Relaxed structures: IrIn3

Films of IrIn3 with (110) faces were cut to different thicknesses. Each has the bulk's composition, and bare surfaces. The in-plane lattice was held at the bulk's, and all atoms relaxed.

The (110) surface of IrIn3 (Pnma), 5.5 Å film, relaxed in r2SCAN:
16
Lattice="5.3392 0 0 0 11.2256 0 0 0 17.2506" pbc="T T F"
In 1.827 7.543 6.562
Ir 0.499 5.277 6.804
In 0.673 2.623 7
In 3.21 4.523 7.075
In 0.322 10.172 7.255
In 3.489 1.038 7.44
In 4.452 7.34 7.852
Ir 2.952 9.647 7.885
Ir 2.388 2.794 9.366
In 0.887 5.101 9.399
In 1.851 0.177 9.811
In 5.017 2.268 9.995
In 2.129 7.917 10.176
In 4.666 9.817 10.251
Ir 4.84 7.163 10.447
In 3.512 4.898 10.688

The (110) surface of IrIn3 (Pnma), 5.5 Å film, relaxed in PBEsol:
16
Lattice="5.304 0 0 0 11.1605 0 0 0 17.2506" pbc="T T F"
In 1.82 7.489 6.58
Ir 0.509 5.222 6.825
In 0.657 2.571 6.968
In 3.198 4.477 7.117
In 0.328 10.172 7.33
In 3.374 1.038 7.373
In 4.44 7.302 7.835
Ir 2.939 9.582 7.88
Ir 2.365 2.786 9.371
In 0.864 5.066 9.415
In 1.93 0.17 9.878
In 4.976 2.196 9.921
In 2.106 7.892 10.133
In 4.647 9.797 10.283
Ir 4.795 7.147 10.426
In 3.484 4.88 10.671

The (110) surface of IrIn3 (Pnma), 8.3 Å film, relaxed in r2SCAN:
24
Lattice="5.3392 0 0 0 11.2256 0 0 0 20.0243" pbc="T T F"
In 1.893 7.561 6.579
Ir 0.502 5.315 6.804
In 0.603 2.627 7.003
In 3.203 4.546 7.046
In 3.332 1.065 7.26
In 0.36 10.276 7.253
In 4.557 7.365 7.945
Ir 3.011 9.633 7.933
Ir 2.327 2.766 9.336
In 0.86 5.056 9.393
In 1.938 0.125 9.82
In 4.905 2.095 10.017
In 2.236 7.843 10.008
In 4.608 9.813 10.204
In 3.529 4.882 10.631
Ir 4.997 7.172 10.689
Ir 0.341 0.305 12.091
In 1.888 2.573 12.079
In 0.662 8.873 12.764
In 3.03 10.888 12.771
In 0.533 5.392 12.979
In 3.273 7.311 13.021
Ir 3.172 4.623 13.221
In 4.562 2.377 13.446

The (110) surface of IrIn3 (Pnma), 8.3 Å film, relaxed in PBEsol:
24
Lattice="5.304 0 0 0 11.1605 0 0 0 20.0243" pbc="T T F"
In 1.894 7.499 6.603
Ir 0.506 5.267 6.833
In 0.579 2.59 7.026
In 3.188 4.507 7.105
In 3.294 1.054 7.259
In 0.37 10.229 7.269
Ir 3.001 9.575 7.931
In 4.541 7.321 7.964
Ir 2.299 2.744 9.326
In 0.842 5.025 9.416
In 1.937 0.111 9.831
In 4.859 2.061 10.022
In 2.207 7.819 10.002
In 4.589 9.77 10.193
In 3.494 4.856 10.608
Ir 4.951 7.136 10.698
Ir 0.349 0.305 12.093
In 1.889 2.559 12.061
In 0.642 8.826 12.766
In 3.022 10.812 12.755
In 0.536 5.374 12.919
In 3.231 7.291 12.998
Ir 3.158 4.613 13.191
In 4.546 2.382 13.421

The (110) surface of IrIn3 (Pnma), 11.1 Å film, relaxed in r2SCAN:
32
Lattice="5.3392 0 0 0 11.2256 0 0 0 22.7981" pbc="T T F"
In 1.889 7.558 6.497
Ir 0.488 5.317 6.771
In 0.59 2.628 6.94
In 3.186 4.539 6.994
In 3.295 1.072 7.249
In 0.36 10.289 7.22
Ir 2.996 9.612 7.906
In 4.563 7.36 7.96
Ir 2.308 2.79 9.317
In 0.796 5.044 9.361
In 1.957 0.121 9.819
In 2.209 7.825 9.942
In 4.898 2.108 9.961
In 4.587 9.831 10.168
In 3.447 4.86 10.749
Ir 4.958 7.148 10.743
In 1.893 2.575 12.049
Ir 0.381 0.287 12.055
In 0.752 8.829 12.63
In 0.441 5.327 12.837
In 3.13 10.836 12.856
In 3.383 7.314 12.979
In 4.543 2.391 13.437
Ir 3.031 4.645 13.481
In 0.776 0.075 14.838
Ir 2.343 9.049 14.892
In 2.045 6.363 15.549
In 4.979 8.372 15.578
In 2.153 2.896 15.804
In 4.749 4.807 15.859
Ir 4.851 2.118 16.027
In 3.45 11.103 16.301

The (110) surface of IrIn3 (Pnma), 11.1 Å film, relaxed in PBEsol:
32
Lattice="5.304 0 0 0 11.1605 0 0 0 22.7981" pbc="T T F"
In 1.898 7.49 6.528
Ir 0.502 5.263 6.813
In 0.58 2.586 6.974
In 3.181 4.496 7.077
In 0.375 10.235 7.245
In 3.269 1.062 7.254
Ir 2.992 9.554 7.909
In 4.553 7.316 7.973
Ir 2.289 2.768 9.323
In 0.776 5.004 9.399
In 1.964 0.108 9.832
In 2.182 7.792 9.939
In 4.859 2.073 9.976
In 4.574 9.782 10.163
Ir 4.911 7.112 10.744
In 3.414 4.834 10.754
In 1.89 2.558 12.044
Ir 0.393 0.28 12.054
In 0.73 8.771 12.635
In 0.445 5.32 12.822
In 3.122 10.761 12.859
In 3.34 7.285 12.966
In 4.528 2.388 13.399
Ir 3.015 4.624 13.475
In 0.751 0.076 14.825
Ir 2.312 8.999 14.889
In 2.035 6.331 15.544
In 4.929 8.317 15.553
In 2.123 2.896 15.721
In 4.724 4.807 15.824
Ir 4.802 2.129 15.985
In 3.406 11.063 16.27

The (110) surface of IrIn3 (Pnma), 13.9 Å film, relaxed in r2SCAN:
40
Lattice="5.3392 0 0 0 11.2256 0 0 0 25.5718" pbc="T T F"
In 1.89 7.565 6.488
Ir 0.512 5.312 6.769
In 0.622 2.621 6.913
In 3.208 4.538 6.981
In 3.298 1.083 7.233
In 0.37 10.293 7.195
In 4.57 7.362 7.924
Ir 3.007 9.619 7.899
Ir 2.334 2.792 9.331
In 0.795 5.025 9.352
In 1.971 0.126 9.808
In 4.915 2.106 9.944
In 2.208 7.828 9.914
In 4.608 9.833 10.15
Ir 4.973 7.149 10.71
In 3.441 4.871 10.758
Ir 0.37 0.304 12.045
In 1.926 2.563 12.048
In 0.716 8.829 12.632
In 0.447 5.33 12.755
In 3.117 10.829 12.816
In 3.385 7.329 12.94
In 4.595 2.37 13.524
Ir 3.04 4.629 13.527
In 0.771 0.062 14.814
Ir 2.304 9.01 14.862
In 1.938 6.325 15.422
In 2.245 2.827 15.628
In 4.878 8.33 15.658
In 4.641 4.807 15.763
Ir 5.003 2.141 16.241
In 3.464 11.133 16.22
In 1.9 8.796 17.647
Ir 0.337 6.54 17.673
In 0.628 3.85 18.339
In 3.04 5.865 18.376
In 0.538 0.395 18.59
In 3.291 2.311 18.659
Ir 3.181 10.847 18.802
In 4.559 8.594 19.083

The (110) surface of IrIn3 (Pnma), 13.9 Å film, relaxed in PBEsol:
40
Lattice="5.304 0 0 0 11.1605 0 0 0 25.5718" pbc="T T F"
In 1.893 7.495 6.527
Ir 0.518 5.258 6.816
In 0.606 2.581 6.967
In 3.195 4.49 7.077
In 0.38 10.235 7.234
In 3.278 1.071 7.255
In 4.553 7.317 7.946
Ir 2.997 9.561 7.907
Ir 2.309 2.768 9.344
In 0.771 4.986 9.395
In 1.967 0.109 9.829
In 2.179 7.795 9.922
In 4.871 2.075 9.978
In 4.584 9.786 10.154
Ir 4.923 7.112 10.715
In 3.404 4.844 10.766
Ir 0.376 0.297 12.055
In 1.925 2.54 12.058
In 0.692 8.768 12.64
In 0.454 5.314 12.75
In 3.106 10.751 12.821
In 3.344 7.296 12.932
In 4.577 2.364 13.514
Ir 3.028 4.607 13.517
In 0.752 0.06 14.805
Ir 2.271 8.953 14.857
In 1.932 6.278 15.418
In 2.219 2.829 15.594
In 4.831 8.27 15.65
In 4.619 4.795 15.742
Ir 4.961 2.137 16.227
In 3.423 11.079 16.177
In 1.901 8.748 17.626
Ir 0.345 6.504 17.665
In 0.626 3.833 18.317
In 3.032 5.829 18.338
In 0.543 0.414 18.495
In 3.258 2.323 18.605
Ir 3.17 10.806 18.756
In 4.545 8.57 19.045
